Relaxed structures: In3Ga2Sb5

In In3Ga2Sb5, every Sb atom was replaced by N or Bi. Each began in the structure of In3Ga2Sb5, and the atoms and the lattice relaxed within its symmetry.

In3Ga2Sb5 (R3m), relaxed in r2SCAN:
{"group": "R3m", "cell": {"a": 4.518, "c": 55.46}, "sites": [["Ga", "3a", 0, 0, 0.602], ["Ga", "3a", 0, 0, 0.998], ["In", "3a", 0, 0, 0.2028], ["In", "3a", 0, 0, 0.3975], ["In", "3a", 0, 0, 0.8001], ["Sb", "3a", 0, 0, 0.046], ["Sb", "3a", 0, 0, 0.2539], ["Sb", "3a", 0, 0, 0.4485], ["Sb", "3a", 0, 0, 0.65], ["Sb", "3a", 0, 0, 0.8511]]}

In3Ga2Sb5 (R3m), relaxed in PBEsol:
{"group": "R3m", "cell": {"a": 4.498, "c": 55.131}, "sites": [["Ga", "3a", 0, 0, 0.6019], ["Ga", "3a", 0, 0, 0.9978], ["In", "3a", 0, 0, 0.2029], ["In", "3a", 0, 0, 0.3975], ["In", "3a", 0, 0, 0.8002], ["Sb", "3a", 0, 0, 0.0459], ["Sb", "3a", 0, 0, 0.2541], ["Sb", "3a", 0, 0, 0.4485], ["Sb", "3a", 0, 0, 0.6501], ["Sb", "3a", 0, 0, 0.8512]]}

In3Ga2Sb5 (R3m), relaxed in HSE06:
{"group": "R3m", "cell": {"a": 4.516, "c": 55.431}, "sites": [["Ga", "3a", 0, 0, 0.0019], ["Ga", "3a", 0, 0, 0.3981], ["In", "3a", 0, 0, 0.1999], ["In", "3a", 0, 0, 0.6024], ["In", "3a", 0, 0, 0.7974], ["Sb", "3a", 0, 0, 0.1489], ["Sb", "3a", 0, 0, 0.35], ["Sb", "3a", 0, 0, 0.5514], ["Sb", "3a", 0, 0, 0.7463], ["Sb", "3a", 0, 0, 0.9538]]}

In3Ga2N5 (R3m), relaxed in r2SCAN:
{"group": "R3m", "cell": {"a": 3.39, "c": 41.875}, "sites": [["Ga", "3a", 0, 0, 0.0025], ["Ga", "3a", 0, 0, 0.3963], ["In", "3a", 0, 0, 0.1999], ["In", "3a", 0, 0, 0.604], ["In", "3a", 0, 0, 0.7957], ["N", "3a", 0, 0, 0.1486], ["N", "3a", 0, 0, 0.3499], ["N", "3a", 0, 0, 0.5528], ["N", "3a", 0, 0, 0.7437], ["N", "3a", 0, 0, 0.9566]]}

In3Ga2N5 (R3m), relaxed in PBEsol:
{"group": "R3m", "cell": {"a": 3.385, "c": 41.805}, "sites": [["Ga", "3a", 0, 0, 0.0025], ["Ga", "3a", 0, 0, 0.3965], ["In", "3a", 0, 0, 0.1998], ["In", "3a", 0, 0, 0.6039], ["In", "3a", 0, 0, 0.7957], ["N", "3a", 0, 0, 0.1486], ["N", "3a", 0, 0, 0.3499], ["N", "3a", 0, 0, 0.5527], ["N", "3a", 0, 0, 0.7438], ["N", "3a", 0, 0, 0.9565]]}

In3Ga2N5 (R3m), relaxed in HSE06:
{"group": "R3m", "cell": {"a": 3.385, "c": 41.75}, "sites": [["Ga", "3a", 0, 0, 0.0024], ["Ga", "3a", 0, 0, 0.3964], ["In", "3a", 0, 0, 0.1999], ["In", "3a", 0, 0, 0.6039], ["In", "3a", 0, 0, 0.7959], ["N", "3a", 0, 0, 0.1486], ["N", "3a", 0, 0, 0.3499], ["N", "3a", 0, 0, 0.5526], ["N", "3a", 0, 0, 0.744], ["N", "3a", 0, 0, 0.9563]]}

In3Ga2Bi5 (R3m), relaxed in PBEsol:
{"group": "R3m", "cell": {"a": 4.639, "c": 57.068}, "sites": [["Bi", "3a", 0, 0, 0.1489], ["Bi", "3a", 0, 0, 0.35], ["Bi", "3a", 0, 0, 0.5515], ["Bi", "3a", 0, 0, 0.746], ["Bi", "3a", 0, 0, 0.9541], ["Ga", "3a", 0, 0, 0.0023], ["Ga", "3a", 0, 0, 0.3982], ["In", "3a", 0, 0, 0.1996], ["In", "3a", 0, 0, 0.6023], ["In", "3a", 0, 0, 0.7969]]}

In3Ga2Bi5 (R3m), relaxed in HSE06:
{"group": "R3m", "cell": {"a": 4.664, "c": 57.115}, "sites": [["Bi", "3a", 0, 0, 0.1489], ["Bi", "3a", 0, 0, 0.3499], ["Bi", "3a", 0, 0, 0.5513], ["Bi", "3a", 0, 0, 0.7462], ["Bi", "3a", 0, 0, 0.9538], ["Ga", "3a", 0, 0, 0.002], ["Ga", "3a", 0, 0, 0.3983], ["In", "3a", 0, 0, 0.1998], ["In", "3a", 0, 0, 0.6023], ["In", "3a", 0, 0, 0.7973]]}

In3Ga2Bi5 (R3m), held on the lattice of In3Ga2Sb5, relaxed in r2SCAN:
{"group": "R3m", "cell": {"a": 4.518, "c": 55.462}, "sites": [["Bi", "3a", 0, 0, 0.0456], ["Bi", "3a", 0, 0, 0.2543], ["Bi", "3a", 0, 0, 0.4484], ["Bi", "3a", 0, 0, 0.6501], ["Bi", "3a", 0, 0, 0.8512], ["Ga", "3a", 0, 0, 0.6017], ["Ga", "3a", 0, 0, 0.9975], ["In", "3a", 0, 0, 0.2032], ["In", "3a", 0, 0, 0.3975], ["In", "3a", 0, 0, 0.8004]]}

In3Ga2Bi5 (R3m), held on the lattice of In3Ga2Sb5, relaxed in PBEsol:
{"group": "R3m", "cell": {"a": 4.498, "c": 55.131}, "sites": [["Bi", "3a", 0, 0, 0.0456], ["Bi", "3a", 0, 0, 0.2544], ["Bi", "3a", 0, 0, 0.4484], ["Bi", "3a", 0, 0, 0.6501], ["Bi", "3a", 0, 0, 0.8513], ["Ga", "3a", 0, 0, 0.6016], ["Ga", "3a", 0, 0, 0.9973], ["In", "3a", 0, 0, 0.2034], ["In", "3a", 0, 0, 0.3975], ["In", "3a", 0, 0, 0.8005]]}

In3Ga2Bi5 (R3m), held on the lattice of In3Ga2Sb5, relaxed in HSE06:
{"group": "R3m", "cell": {"a": 4.516, "c": 55.43}, "sites": [["Bi", "3a", 0, 0, 0.1488], ["Bi", "3a", 0, 0, 0.3499], ["Bi", "3a", 0, 0, 0.5515], ["Bi", "3a", 0, 0, 0.7459], ["Bi", "3a", 0, 0, 0.9542], ["Ga", "3a", 0, 0, 0.0024], ["Ga", "3a", 0, 0, 0.3983], ["In", "3a", 0, 0, 0.1997], ["In", "3a", 0, 0, 0.6024], ["In", "3a", 0, 0, 0.7969]]}
